Relaxed structures: Hf3S4Se2

In Hf3S4Se2, a fraction x of the Hf atoms was replaced by Zr. Every composition used one cell of 9 atoms with 3 of these sites, and the atoms and the lattice relaxed.

Zr3S4Se2 (C2/m), relaxed in PBE+D3(BJ) (doubtful):
{"group": "C2/m", "cell": {"a": 13.315, "b": 3.67, "c": 8.626, "beta": 104.15}, "sites": [["S", "4i", 0.1394, 0, 0.0263], ["S", "4i", 0.1935, 0, 0.6399], ["Se", "4i", 0.0365, 0.5, 0.2951], ["Zr", "2c", 0, 0, 0.5], ["Zr", "4i", 0.1692, 0.5, 0.834]]}
